Relaxed structures: InAlO3

In InAlO3, every In atom was replaced by Sc, Ga or Y. Each began in the structure of InAlO3, and the atoms and the lattice relaxed within its symmetry.

GaAlO3 (Cc), relaxed in PBE (Quantum ESPRESSO):
{"group": "Cc", "cell": {"a": 9.459, "b": 5.835, "c": 5.204, "beta": 113.04}, "sites": [["Al", "4a", 0.3173, 0.379, 0.4506], ["Ga", "4a", 0.1561, 0.1041, 0.8557], ["O", "4a", 0.0153, 0.0721, 0.0435], ["O", "4a", 0.2428, 0.3792, 0.0731], ["O", "4a", 0.2686, 0.1369, 0.6049]]}

GaAlO3 (Cc), held on the lattice of InAlO3, relaxed in PBE (Quantum ESPRESSO):
{"group": "Cc", "cell": {"a": 9.874, "b": 6.128, "c": 5.445, "beta": 110.7}, "sites": [["Al", "4a", 0.3198, 0.3861, 0.4503], ["Ga", "4a", 0.1536, 0.0917, 0.859], ["O", "4a", 0.0162, 0.0763, 0.0467], ["O", "4a", 0.2525, 0.1498, 0.5844], ["O", "4a", 0.2578, 0.3739, 0.0873]]}
